Relaxed structures from a DFT study of interstitial Zn in Cu2O (Pn-3m)

They can include metastable forms and reference structures, such as a clean host or a free molecule. Learned potentials proposed many of the starting structures, and made any amorphous part.

A periodic cell (Cu36O18Zn, charge +2), relaxed in r2SCAN:
55
Lattice="0 -4.2466 -8.4931 -8.4931 0 4.2466 -4.2466 8.4931 0" pbc="T T T"
Cu -0.228 -4.047 -8.315
O -3.165 1.159 -7.545
Cu -4.204 2.204 -6.434
Cu -6.363 4.241 -6.375
Cu -4.316 -2.225 -6.295
Cu -2.217 0.162 -6.334
O -9.319 2.971 -5.54
O -5.235 3.24 -5.312
O -5.34 -1.129 -5.214
O -1.288 -0.838 -5.113
Cu -10.43 1.891 -4.46
Cu -8.181 4.031 -4.437
Cu -2.171 2.141 -4.261
Cu -6.297 2.152 -4.269
Zn -10.539 4.315 -4.256
Cu -2.252 -2.069 -4.158
Cu -8.511 0.002 -4.217
Cu -4.268 -0.031 -4.192
Cu -4.194 4.262 -4.175
Cu -6.583 -1.826 -4.036
O -3.187 1.06 -3.178
O -7.453 1.153 -3.231
O -7.48 5.212 -3.196
O -7.661 -2.953 -2.948
Cu -6.412 0.081 -2.151
Cu -8.556 2.195 -2.186
Cu -8.568 6.312 -2.19
Cu -2.091 0.041 -2.111
Cu -4.243 2.115 -2.12
Cu -6.361 4.21 -2.136
Cu -4.135 6.422 -2.09
Cu -8.744 -1.894 -1.927
Cu -10.832 4.428 -1.862
O -5.364 -1.068 -1.156
O -9.657 3.219 -1.113
O -5.295 3.173 -1.06
O -5.194 7.537 -1.069
Cu -4.282 -0.032 -0.078
Cu -8.448 4.199 -0.135
Cu -4.215 4.282 -0.066
Cu -6.202 6.342 -0.108
Cu -6.342 2.116 0.015
Cu -2.201 2.086 0.043
Cu -10.589 6.365 -0.005
Cu -8.538 0.072 0.132
O -7.198 5.128 0.84
O -7.339 1.045 1.127
O -3.268 0.995 1.08
O -11.588 5.303 1.126
Cu -6.166 -0.19 1.841
Cu -8.254 6.17 1.898
Cu -6.26 4.128 2.057
Cu -8.431 2.059 2.218
Cu -10.554 4.172 2.155
O -9.542 3.099 3.26

A periodic cell (Cu36O18Zn), relaxed in r2SCAN:
55
Lattice="0 -4.2466 -8.4931 -8.4931 0 4.2466 -4.2466 8.4931 0" pbc="T T T"
Cu -0.214 -3.992 -8.271
O -3.145 1.195 -7.608
Cu -4.189 2.23 -6.487
Cu -6.353 4.235 -6.387
Cu -2.261 0.216 -6.335
Cu -4.343 -2.251 -6.249
O -5.253 3.192 -5.324
O -5.369 -1.143 -5.165
O -1.409 -0.725 -5.008
Cu -10.382 1.913 -4.537
Cu -8.13 3.929 -4.501
Cu -6.29 2.1 -4.258
Zn -10.465 4.409 -4.25
Cu -8.541 0.029 -4.197
Cu -4.296 -0.022 -4.182
Cu -2.201 2.157 -4.243
Cu -4.232 4.236 -4.185
Cu -2.303 -2.049 -4.093
Cu -6.682 -1.737 -3.949
O -3.192 1.044 -3.16
O -7.458 1.149 -3.186
O -7.505 5.152 -3.211
O -7.793 -2.829 -2.826
Cu -8.607 2.201 -2.191
Cu -6.351 4.194 -2.154
Cu -8.589 6.266 -2.194
Cu -2.082 0.039 -2.087
Cu -6.411 0.093 -2.087
Cu -4.244 2.106 -2.108
Cu -4.116 6.438 -2.108
Cu -8.862 -1.786 -1.815
Cu -10.925 4.473 -1.84
O -5.325 -1.066 -1.139
O -9.721 3.228 -1.127
O -5.292 3.165 -1.052
O -5.138 7.576 -1.064
Cu -8.445 4.134 -0.166
Cu -6.137 6.319 -0.175
Cu -4.247 -0.013 -0.068
Cu -4.188 4.27 -0.076
Cu -6.313 2.079 0.03
Cu -10.575 6.354 -0.014
Cu -8.559 0.147 0.147
Cu -2.195 2.128 0.051
O -7.084 5.013 0.711
O -3.25 1.031 1.095
O -11.612 5.291 1.091
O -7.306 1.022 1.16
Cu -6.113 -0.265 1.821
Cu -8.159 6.042 1.763
Cu -6.213 4.086 2.036
Cu -10.558 4.168 2.111
Cu -8.4 2.059 2.24
O -9.193 7.082 2.81
O -9.54 3.122 3.241

A periodic cell (Cu36O18Zn, charge +1, atomic moments summing to 0.9 μB), relaxed in r2SCAN:
55
Lattice="0 -4.2466 -8.4931 -8.4931 0 4.2466 -4.2466 8.4931 0" pbc="T T T"
Cu -0.251 -3.998 -8.281
O -3.144 1.169 -7.575
Cu -4.186 2.217 -6.464
Cu -6.362 4.249 -6.378
Cu -4.307 -2.203 -6.286
Cu -2.253 0.171 -6.323
O -9.248 2.896 -5.62
O -5.243 3.217 -5.329
O -5.351 -1.148 -5.178
O -1.355 -0.785 -5.04
Cu -10.385 1.86 -4.512
Cu -8.177 3.991 -4.474
Cu -6.292 2.12 -4.278
Cu -2.176 2.15 -4.252
Cu -8.495 0.01 -4.239
Cu -4.287 -0.015 -4.192
Zn -10.564 4.285 -4.246
Cu -4.227 4.255 -4.181
Cu -2.289 -2.068 -4.115
Cu -6.611 -1.819 -3.983
O -7.449 1.145 -3.215
O -3.19 1.057 -3.174
O -7.521 5.181 -3.198
O -7.732 -2.882 -2.871
Cu -8.573 2.191 -2.189
Cu -6.366 4.21 -2.15
Cu -8.57 6.303 -2.169
Cu -2.099 0.041 -2.095
Cu -6.412 0.085 -2.114
Cu -4.242 2.12 -2.121
Cu -4.144 6.435 -2.09
Cu -8.79 -1.828 -1.843
Cu -10.87 4.465 -1.839
O -5.344 -1.058 -1.129
O -9.685 3.221 -1.13
O -5.293 3.182 -1.066
O -5.18 7.564 -1.056
Cu -4.253 -0.008 -0.071
Cu -8.443 4.145 -0.141
Cu -4.199 4.266 -0.057
Cu -6.183 6.328 -0.142
Cu -6.319 2.1 0.011
Cu -2.187 2.126 0.032
Cu -10.601 6.37 -0.005
Cu -8.543 0.119 0.135
O -7.135 5.055 0.779
O -7.305 1.032 1.137
O -3.244 1.036 1.08
O -11.619 5.306 1.112
Cu -6.122 -0.222 1.833
Cu -8.196 6.096 1.832
Cu -6.239 4.098 2.062
Cu -10.562 4.169 2.114
Cu -8.407 2.067 2.201
O -9.529 3.116 3.224

A periodic cell (Cu36O18Zn, charge +2), relaxed in r2SCAN:
55
Lattice="0 -4.2466 -8.4931 -8.4931 0 4.2466 -4.2466 8.4931 0" pbc="T T T"
Cu -4.407 4.182 -8.359
O -3.304 1.063 -7.34
Cu -4.148 -1.899 -6.445
Cu -6.197 4.373 -6.362
Cu -6.387 -0.098 -6.298
Cu -2.212 -0.014 -6.33
Cu -4.317 2.141 -6.255
O -1.121 -1.079 -5.31
O -5.351 -1.173 -5.236
O -9.627 3.125 -5.239
O -5.318 3.25 -5.194
Cu -8.541 -0.076 -4.293
Cu -6.42 -2.257 -4.212
Cu -2.167 -2.144 -4.23
Cu -4.292 -0.046 -4.239
Cu -10.689 2.038 -4.172
Cu -6.42 2.136 -4.227
Cu -4.254 4.317 -4.133
Cu -8.574 4.111 -3.986
O -3.217 1.076 -3.254
O -7.489 1.006 -3.24
O -7.489 -3.277 -3.117
O -7.425 5.28 -3.124
Cu -6.442 -0.049 -2.168
Cu -8.538 -2.146 -2.108
Cu -2.222 0.007 -2.141
Cu -8.503 2.072 -2.147
Cu -4.24 2.123 -2.143
Cu -10.604 4.208 -2.074
Cu -6.362 4.22 -2.068
Cu -8.532 6.331 -2.104
Cu -4.358 6.387 -2.015
O -5.368 -1.077 -1.095
O -9.504 3.153 -1.058
O -5.297 3.14 -1.037
O -5.484 7.433 -0.999
Cu -4.171 0.146 -0.357
Cu -2.137 2.095 -0.107
Cu -8.524 -0.021 -0.026
Cu -6.286 2.019 0.032
Cu -10.597 2.111 -0.023
Cu -8.47 4.192 0.038
Cu -4.303 4.216 0.068
Cu -6.473 6.333 0.086
Cu -10.644 6.421 0.053
O -3.17 1.072 1.026
O -7.368 0.939 1.052
O -7.45 5.218 1.158
O -11.702 5.413 1.169
Cu -4.398 -0.064 2.013
Cu -8.475 2.085 1.997
Cu -10.633 4.256 2.125
Cu -8.648 6.026 2.312
Zn -6.984 -0.132 2.59
O -9.549 3.115 3.076

A periodic cell (Cu36O18Zn, charge +1, atomic moments summing to 0.9 μB), relaxed in r2SCAN:
55
Lattice="0 -4.2466 -8.4931 -8.4931 0 4.2466 -4.2466 8.4931 0" pbc="T T T"
O -3.178 1.065 -7.427
Cu -2.146 0.024 -6.29
Cu -4.259 2.05 -6.311
Cu -3.996 -2.18 -6.166
Cu -6.258 4.119 -6.214
O -5.163 -1.004 -5.328
O -9.458 3.11 -5.294
O -1.116 -1.017 -5.152
O -5.281 3.017 -5.13
Cu -6.346 -1.962 -4.304
Cu -8.614 -0.038 -4.303
Cu -10.649 2.091 -4.32
Cu -2.225 2.17 -4.287
Cu -4.125 0.015 -4.2
Cu -6.471 2.018 -4.164
Cu -8.475 4.229 -4.207
Cu -4.255 4.226 -4.198
Cu -2.159 -2.137 -4.118
O -7.589 -2.894 -3.335
O -7.645 1.03 -3.161
O -3.048 1.023 -3.095
O -7.5 5.3 -3.068
Cu -8.911 2.203 -2.418
Cu -10.895 4.474 -2.246
Cu -8.581 -1.962 -2.101
Cu -4.3 -2.045 -2.077
Cu -4.137 2.113 -2.094
Cu -4.231 6.358 -2.087
Cu -2.024 -0.056 -2.014
Cu -6.477 0.114 -2.048
Cu -6.441 4.186 -2.047
O -9.913 3.32 -1.244
O -5.255 3.157 -1.079
O -5.286 -0.886 -1.04
O -5.28 7.323 -0.929
Zn -7.63 2.342 -0.45
Cu -8.841 4.415 -0.122
Cu -10.615 6.481 -0.055
Cu -0.051 0.068 0.008
Cu -2.085 2.083 0.023
Cu -4.226 4.267 -0.027
Cu -4.072 -0.054 0.099
Cu -6.402 6.271 0.079
Cu -8.435 -0.085 0.184
Cu -5.474 1.959 0.436
O -7.517 5.136 1.002
O -11.686 5.402 0.986
O -7.29 1.061 1.146
O -2.985 0.981 1.204
Cu -10.678 4.267 2.039
Cu -6.165 0.002 2.129
Cu -6.336 4.157 2.051
Cu -8.46 6.25 2.117
Cu -8.476 2.062 2.179
O -9.652 3.153 3.086

A periodic cell (Cu36O18Zn, charge +1, atomic moments summing to 0.9 μB), relaxed in r2SCAN:
55
Lattice="0 -4.2466 -8.4931 -8.4931 0 4.2466 -4.2466 8.4931 0" pbc="T T T"
O -3.265 1.078 -7.461
Cu -4.157 -2.223 -6.436
Cu -2.185 0.009 -6.38
Cu -4.244 2.124 -6.289
Cu -6.303 4.192 -6.301
O -5.295 -1.097 -5.497
O -1.088 -1.135 -5.43
O -9.534 3.244 -5.181
O -5.225 3.221 -5.182
Cu -6.279 -2.146 -4.338
Cu -2.117 -2.116 -4.271
Cu -8.367 -0.063 -4.301
Cu -4.3 -0.049 -4.349
Cu -12.626 4.208 -4.258
Cu -2.207 2.041 -4.249
Cu -10.658 2.221 -4.152
Cu -6.357 2.178 -4.182
Cu -8.444 4.311 -4.161
Cu -4.177 4.263 -4.087
O -7.298 -3.199 -3.209
O -3.326 1.019 -3.208
O -7.462 1.093 -3.201
O -7.399 5.399 -3.115
Cu -8.432 -2.175 -2.182
Cu -2.212 0.008 -2.154
Cu -4.359 2.145 -2.163
Cu -4.298 -2.083 -2.089
Cu -6.437 -0.003 -2.138
Cu -8.527 2.092 -2.092
Cu -10.574 4.217 -2.081
Cu -6.339 4.337 -2.05
Cu -4.278 6.401 -2.022
O -5.444 -1.094 -1.043
O -9.583 3.112 -0.991
O -5.291 3.259 -0.974
O -5.379 7.523 -1.035
Cu -8.491 -0.118 -0.111
Cu -6.36 2.054 -0.07
Cu -4.318 -0.055 0.002
Cu -1.702 1.735 -0.005
Zn -3.368 3.373 -0.047
Cu -8.556 4.226 0.045
Cu -6.699 6.629 -0.036
Cu -5.02 5.031 0.083
Cu -10.679 6.328 0.089
O -7.362 0.883 0.935
O -3.086 0.899 1.017
O -7.556 5.38 1.075
O -11.627 5.285 1.283
Cu -8.32 1.995 2.023
Cu -6.326 -0.059 2.125
Cu -6.438 4.275 2.069
Cu -10.466 4.146 2.168
Cu -8.553 6.396 2.22
O -9.334 3.024 3.133

A periodic cell (Cu36O18Zn), relaxed in r2SCAN:
55
Lattice="0 -4.2466 -8.4931 -8.4931 0 4.2466 -4.2466 8.4931 0" pbc="T T T"
O -3.939 1.323 -7.876
Cu -3.035 -0.326 -7.281
Cu -4.159 -2.302 -6.384
Cu -4.513 2.213 -6.404
Cu -6.286 4.209 -6.297
Zn -1.538 0.243 -5.617
O -5.194 -1.167 -5.362
O -9.474 2.895 -5.14
O -5.255 3.257 -5.1
Cu -4.117 0.007 -4.419
Cu -6.257 -2.207 -4.273
Cu -10.869 2.05 -4.282
Cu -6.38 2.043 -4.282
Cu -8.504 4.168 -4.252
Cu -1.954 -2.185 -4.102
Cu -4.065 4.237 -4.105
Cu -9.242 0.028 -3.591
O -7.48 0.927 -3.354
O -3.089 1.123 -3.341
O -7.561 5.411 -3.292
O -7.409 -3.21 -3.238
Cu -4.284 2.051 -2.317
Cu -6.594 4.183 -2.329
Cu -4.331 -2.071 -2.155
Cu -6.392 -0.036 -2.248
Cu -2.116 0.095 -2.18
Cu -8.415 2.115 -2.238
Cu -10.57 4.269 -2.151
Cu -4.185 6.369 -2.096
Cu -8.295 -2.205 -1.986
O -5.548 2.992 -1.398
O -5.34 7.488 -1.158
O -5.381 -1.033 -1.072
O -9.412 3.263 -1.139
O -9.064 -1.272 -0.605
Cu -4.798 4.348 -0.429
Cu -4.199 -0.068 -0.057
Cu -6.455 6.441 -0.115
Cu -0.033 0.004 -0.033
Cu -1.978 2.012 0.012
Cu -6.294 2.052 -0.028
Cu -10.477 2.292 0.012
Cu -8.407 4.305 -0.015
Cu -10.477 6.337 0.123
Cu -8.038 -0.135 0.387
O -3.084 0.912 1.022
O -7.31 5.298 1.064
O -11.494 5.264 1.229
O -7.068 1.098 1.319
Cu -6.28 4.163 2.097
Cu -10.421 4.153 2.217
Cu -8.396 6.248 2.179
Cu -6.123 -0.124 2.315
Cu -8.237 2.147 2.266
O -9.359 3.131 3.283

A periodic cell (Cu36O18Zn), relaxed in r2SCAN:
55
Lattice="0 -4.2466 -8.4931 -8.4931 0 4.2466 -4.2466 8.4931 0" pbc="T T T"
O -3.448 1.304 -7.603
Cu -2.441 0.202 -6.577
Cu -4.413 -2.156 -6.465
Cu -4.354 2.333 -6.373
Cu -6.433 4.328 -6.302
O -1.384 -0.892 -5.609
O -5.398 -1.079 -5.329
O -9.492 3.229 -5.311
O -5.232 3.433 -5.198
Cu -2.634 -2.001 -4.594
Cu -4.321 -0.008 -4.275
Cu -6.296 2.266 -4.261
Cu -6.396 -2.143 -4.194
Cu -8.35 -0.071 -4.209
Cu -2.131 2.072 -4.22
Cu -10.593 2.275 -4.185
Cu -12.713 4.237 -4.184
Cu -8.456 4.285 -4.213
Cu -3.973 4.089 -3.98
Zn -0.307 -1.966 -3.923
O -7.392 1.183 -3.266
O -3.157 0.931 -3.192
O -7.452 -3.165 -3.08
O -7.419 5.379 -3.149
Cu -8.651 -2.004 -2.262
Cu -2.029 -0.131 -2.175
Cu -6.469 -0.003 -2.175
Cu -8.497 2.205 -2.202
Cu -6.319 4.278 -2.151
Cu -4.211 2.017 -2.143
Cu -8.599 6.333 -2.114
Cu -10.622 4.256 -2.049
Cu -3.917 6.099 -1.699
O -5.523 -1.17 -1.098
O -5.308 3.099 -1.134
O -5.179 7.37 -1.063
O -9.558 3.152 -1.028
Cu -8.685 0.335 -0.427
Cu -6.38 2.044 -0.077
Cu -4.428 -0.129 -0.041
Cu -8.484 4.245 -0.007
Cu -4.378 4.209 0.002
Cu -6.344 6.403 -0.025
Cu -2.137 1.876 0.052
Cu -10.493 6.159 0.172
O -7.451 0.907 0.885
O -3.369 0.933 1.033
O -7.423 5.343 1.018
O -11.281 4.99 1.441
Cu -6.373 -0.119 2.007
Cu -6.405 4.246 2.076
Cu -8.443 6.384 2.138
Cu -8.355 1.865 2.159
Cu -10.236 3.863 2.376
O -9.258 2.786 3.472

A periodic cell (Cu36O18Zn), relaxed in r2SCAN:
55
Lattice="0 -4.2466 -8.4931 -8.4931 0 4.2466 -4.2466 8.4931 0" pbc="T T T"
Cu -4.58 4.106 -8.289
O -3.366 1.116 -7.4
Cu -4.105 -2.051 -6.371
Cu -2.257 0.04 -6.407
Cu -4.379 2.157 -6.284
Cu -6.367 4.259 -6.308
Cu -6.291 -0.208 -6.212
O -1.155 -0.99 -5.362
O -5.389 3.192 -5.157
O -5.228 -1.246 -5.138
O -9.379 3.005 -5.109
Cu -2.098 -2.095 -4.231
Cu -8.51 -0.074 -4.229
Cu -4.225 -0.006 -4.227
Cu -10.699 2.102 -4.191
Cu -4.253 4.286 -4.2
Cu -6.421 -2.242 -4.142
Cu -6.386 2.038 -4.118
Cu -8.313 4.104 -4.099
O -3.115 1.148 -3.323
O -7.623 -3.247 -3.161
O -7.46 0.93 -3.1
O -7.309 5.293 -3.119
Cu -2.232 -0.016 -2.195
Cu -4.175 2.119 -2.181
Cu -8.597 -2.082 -2.146
Cu -6.364 -0.129 -2.096
Cu -8.479 2.107 -2.131
Cu -6.304 4.173 -2.053
Cu -10.7 4.297 -2.123
Cu -8.43 6.308 -2.085
Cu -4.505 6.265 -2.054
O -9.5 3.296 -1.177
O -5.219 -1.093 -1.048
O -5.258 3.053 -1.032
O -5.62 7.351 -1.009
Cu -4.046 0.178 -0.323
Cu -8.598 0.11 -0.083
Cu -10.56 2.24 -0.107
Cu -2.075 2.192 -0.07
Cu -8.475 4.207 0.032
Cu -4.311 4.206 0.033
Cu -6.202 1.942 0.107
Cu -6.524 6.207 0.084
Cu -10.534 6.477 0.141
O -7.494 1.038 1.05
O -3.063 1.102 1.017
O -11.755 5.444 1.078
O -7.379 5.061 1.224
Cu -5.03 -0.065 1.792
Cu -8.566 2.196 1.984
Cu -10.682 4.338 2.072
Cu -8.379 6.106 2.351
Zn -7.254 -0.243 2.583
O -9.583 3.266 3.075

A periodic cell (Cu36O18Zn, charge +1, atomic moments summing to 0.9 μB), relaxed in r2SCAN:
55
Lattice="0 -4.2466 -8.4931 -8.4931 0 4.2466 -4.2466 8.4931 0" pbc="T T T"
Cu -4.428 4.172 -8.341
O -3.324 1.055 -7.305
Cu -4.135 -1.886 -6.445
Cu -6.212 4.38 -6.366
Cu -6.37 -0.108 -6.292
Cu -2.21 -0.014 -6.317
Cu -4.334 2.158 -6.249
O -1.117 -1.063 -5.287
O -5.336 -1.173 -5.224
O -9.591 3.069 -5.205
O -5.341 3.256 -5.186
Cu -8.539 -0.097 -4.29
Cu -6.415 -2.251 -4.191
Cu -2.162 -2.136 -4.217
Cu -4.293 -0.035 -4.234
Cu -10.701 2.013 -4.154
Cu -6.417 2.119 -4.215
Cu -4.248 4.303 -4.136
Cu -8.556 4.09 -3.994
O -3.204 1.08 -3.262
O -7.491 0.985 -3.236
O -7.507 -3.26 -3.097
O -7.441 5.29 -3.132
Cu -6.435 -0.067 -2.171
Cu -8.501 2.068 -2.156
Cu -4.225 2.137 -2.162
Cu -8.537 -2.136 -2.077
Cu -2.238 -0.009 -2.138
Cu -10.617 4.232 -2.06
Cu -6.364 4.24 -2.086
Cu -8.535 6.336 -2.096
Cu -4.382 6.369 -2.013
O -5.365 -1.077 -1.081
O -9.505 3.156 -1.078
O -5.272 3.176 -1.071
O -5.521 7.418 -0.989
Cu -4.161 0.168 -0.372
Cu -2.118 2.093 -0.108
Cu -8.497 0.003 -0.038
Cu -6.262 2.045 -0.015
Cu -10.591 2.12 -0.032
Cu -8.471 4.176 0.032
Cu -10.646 6.394 0.044
Cu -4.302 4.23 0.07
Cu -6.523 6.332 0.085
O -7.334 0.973 1.009
O -3.169 1.089 1.022
O -7.45 5.185 1.164
O -11.71 5.399 1.173
Cu -4.449 -0.058 1.993
Cu -8.457 2.088 1.971
Cu -10.632 4.25 2.123
Cu -8.619 6.025 2.318
Zn -7.001 -0.139 2.591
O -9.537 3.106 3.06

A periodic cell (Cu80O40Zn, charge +2), relaxed in r2SCAN:
121
Lattice="4.2466 8.4931 8.4931 8.4931 -4.2466 8.4931 4.2466 8.4931 -8.4931" pbc="T T T"
Cu 6.343 10.596 -4.289
Cu 6.296 6.355 -4.18
O 5.291 9.537 -3.22
O 5.287 5.261 -3.109
Cu 6.376 12.75 -2.155
Cu 6.379 4.203 -2.071
Cu 2.132 4.265 -2.105
Cu 4.225 6.359 -2.09
Cu 8.432 6.361 -2.056
Cu 6.342 8.507 -2.12
Cu 8.445 10.614 -2.092
O 3.197 3.181 -1.067
O 7.4 7.476 -1.027
O 7.408 11.709 -1.038
Cu 2.129 2.137 0.001
Cu 4.267 4.214 0.01
Cu 8.515 4.248 0.007
Cu 6.371 6.365 0.016
Cu 10.623 6.384 0.014
Cu 4.244 8.487 0
Cu 8.477 8.526 0.026
Cu 6.348 10.637 0.023
Cu 8.495 12.774 0.002
O 1.03 1.1 1.048
O 9.566 13.854 1.043
O 5.414 0.992 1.092
O 5.348 5.257 1.065
O 9.542 5.342 1.068
O 5.318 9.526 1.067
O 9.552 9.589 1.064
Cu 4.279 2.122 2.036
Cu 8.606 2.409 2.022
Cu 6.636 12.89 1.991
Cu 2.017 0.004 2.136
Cu 2.124 4.229 2.095
Cu 10.586 4.261 2.128
Cu 4.259 6.32 2.098
Cu 12.693 6.39 2.113
Cu 6.38 8.466 2.135
Cu 10.59 8.51 2.127
Cu 8.49 10.634 2.139
Cu 10.61 12.774 2.1
Cu 8.472 14.883 2.106
Cu 6.38 4.206 2.158
Cu 8.484 6.378 2.16
Zn 5.761 -0.119 2.596
O 3.177 3.121 3.119
O 3.064 -1.042 3.236
O 7.397 3.118 3.242
O 11.629 3.166 3.178
O 7.409 7.413 3.235
O 11.623 7.424 3.188
O 7.423 11.707 3.177
O 11.662 11.697 3.15
Cu 10.57 2.103 4.242
Cu 4.23 4.165 4.205
Cu 12.699 4.229 4.23
Cu 4.238 8.469 4.203
Cu 12.719 8.498 4.194
Cu 6.344 10.637 4.215
Cu 10.606 10.635 4.219
Cu 6.329 2.041 4.282
Cu 8.444 4.201 4.305
Cu 6.362 6.311 4.267
Cu 10.574 6.362 4.258
Cu 8.485 8.495 4.263
Cu 8.477 12.724 4.291
Cu 12.686 12.72 4.271
Cu 4.091 -0.014 4.374
Cu 8.381 -0.122 4.504
O 13.817 9.537 5.237
O 9.523 1.058 5.341
O 5.305 5.192 5.279
O 9.504 5.309 5.32
O 5.28 9.557 5.26
O 9.566 9.569 5.296
O 5.251 1.012 5.371
O 13.713 13.782 5.361
Cu 8.48 -2.13 6.346
Cu 4.287 6.333 6.293
Cu 12.716 6.351 6.326
Cu 6.362 8.519 6.329
Cu 12.788 10.608 6.327
Cu 14.862 12.735 6.338
Cu 6.352 -0.02 6.43
Cu 8.506 2.14 6.425
Cu 6.389 4.224 6.401
Cu 10.583 4.263 6.372
Cu 8.465 6.397 6.377
Cu 10.609 8.484 6.35
Cu 8.508 10.627 6.358
O 16.012 11.705 7.328
O 7.459 -1.07 7.447
O 11.659 3.212 7.423
O 11.678 7.418 7.403
O 7.432 7.501 7.426
O 11.74 11.639 7.437
O 7.472 3.221 7.493
Cu 12.879 8.636 8.132
Cu 4.27 8.534 8.432
Cu 14.928 10.656 8.379
Cu 8.51 0.007 8.504
Cu 10.613 2.144 8.489
Cu 6.386 2.159 8.525
Cu 8.497 4.332 8.543
Cu 6.371 6.425 8.471
Cu 10.617 6.397 8.507
Cu 8.532 8.536 8.468
Cu 10.725 10.554 8.521
O 13.837 9.631 9.477
O 9.567 1.08 9.556
O 9.533 5.413 9.626
Cu 12.69 8.474 10.528
Cu 8.496 2.143 10.601
Cu 10.602 4.271 10.611
Cu 12.604 6.052 10.738
Cu 8.412 6.41 10.684
O 11.682 3.166 11.614
O 11.61 7.408 11.695
Cu 10.621 2.103 12.665
Cu 10.604 6.282 12.808

A periodic cell (Cu80O40Zn), relaxed in r2SCAN:
121
Lattice="4.2466 8.4931 8.4931 8.4931 -4.2466 8.4931 4.2466 8.4931 -8.4931" pbc="T T T"
Cu 6.084 8.758 -6.082
Cu 6.336 6.404 -4.309
Cu 4.249 8.47 -4.205
Cu 6.374 10.663 -4.206
O 5.308 5.328 -3.219
O 5.322 9.561 -3.162
Cu 8.52 10.564 -2.16
Cu 2.134 4.192 -2.086
Cu 6.332 4.242 -2.142
Cu 4.276 6.337 -2.075
Cu 8.497 6.298 -2.15
Cu 6.375 8.465 -2.125
Cu 6.465 12.762 -2.093
O 7.417 7.35 -1.099
O 7.513 11.654 -1.073
O 3.076 3.118 -0.938
Cu 8.439 8.487 -0.08
Cu 8.542 12.789 -0.051
Cu 4.167 4.239 0.022
Cu 8.419 4.241 -0.003
Cu 6.324 6.35 -0.01
Cu 10.553 6.398 -0.012
Cu 6.394 10.652 -0.009
Cu 4.267 8.533 0.061
Cu 12.467 4.503 0.236
Cu 1.804 2.489 0.301
O 9.422 9.681 0.91
O 9.607 13.933 0.916
O 5.197 0.991 0.999
O 9.505 5.302 1.037
O 5.209 5.35 1.055
O 5.301 9.654 1.084
O 13.407 5.67 1.427
Cu 8.447 2.115 2.037
Cu 8.535 14.963 2.017
Cu 4.144 2.094 2.061
Cu 6.26 4.245 2.076
Cu 10.573 4.233 2.107
Cu 4.193 6.436 2.136
Cu 8.441 6.372 2.077
Cu 6.346 8.535 2.104
Cu 10.427 8.776 2.147
Cu 8.393 10.688 2.064
Cu 10.552 12.864 2.067
Cu 12.409 6.806 2.409
O 3.068 -0.99 3.078
O 7.295 3.111 3.08
O 7.41 7.451 3.143
O 3.147 3.216 3.159
O 11.7 3.2 3.151
O 7.369 11.683 3.224
O 11.514 11.796 3.214
O 11.378 7.9 3.45
Cu 8.518 4.061 4.063
Cu 4.183 -0.043 4.188
Cu 6.289 2.044 4.184
Cu 10.684 2.064 4.189
Cu 4.233 4.249 4.228
Cu 6.365 6.335 4.179
Cu 10.597 6.43 4.245
Cu 8.473 8.528 4.212
Cu 12.675 12.78 4.245
Cu 8.494 -0.015 4.25
Cu 6.34 10.605 4.308
Cu 10.479 10.718 4.3
Cu 8.463 12.745 4.255
Cu 12.694 8.747 4.406
O 9.844 4.923 4.997
O 5.283 0.959 5.272
O 9.636 0.999 5.272
O 5.322 5.289 5.285
O 13.834 13.737 5.302
O 5.372 9.499 5.415
O 9.494 9.567 5.356
O 13.921 9.66 5.413
Cu 8.781 5.971 6.053
Cu 6.599 8.227 6.064
Cu 6.373 -0.058 6.349
Cu 8.568 2.05 6.334
Cu 10.775 4.043 6.313
Cu 6.427 4.192 6.28
Cu 4.341 6.416 6.388
Cu 12.782 6.386 6.399
Cu 10.652 8.529 6.365
Cu 12.764 10.657 6.445
Cu 14.933 12.724 6.381
Cu 8.54 -2.158 6.463
Cu 8.396 10.555 6.473
O 7.789 7.093 7.058
O 7.513 3.149 7.353
O 11.724 7.463 7.438
O 11.595 11.662 7.449
O 7.442 -1.051 7.467
O 16.055 11.761 7.477
O 11.75 3.119 7.561
Cu 6.612 6.128 8.202
Cu 8.818 8.232 8.227
Cu 6.358 2.164 8.39
Cu 8.552 4.22 8.444
Cu 10.678 6.374 8.499
Cu 12.806 8.527 8.478
Zn 6.429 8.592 8.482
Cu 10.529 10.581 8.492
Cu 14.951 10.683 8.482
Cu 8.396 0.095 8.56
Cu 10.58 2.144 8.595
O 9.529 5.355 9.523
O 13.865 9.613 9.518
O 9.436 1.166 9.653
Cu 8.412 6.442 10.525
Cu 10.585 4.337 10.631
Cu 12.709 6.443 10.644
Cu 10.54 8.516 10.605
Cu 14.863 8.533 10.626
Cu 10.534 0.105 10.701
Cu 8.363 2.265 10.659
O 11.676 3.301 11.688
O 11.61 7.482 11.693
Cu 10.597 6.367 12.747
Cu 10.676 2.22 12.785
Cu 12.763 4.299 12.789
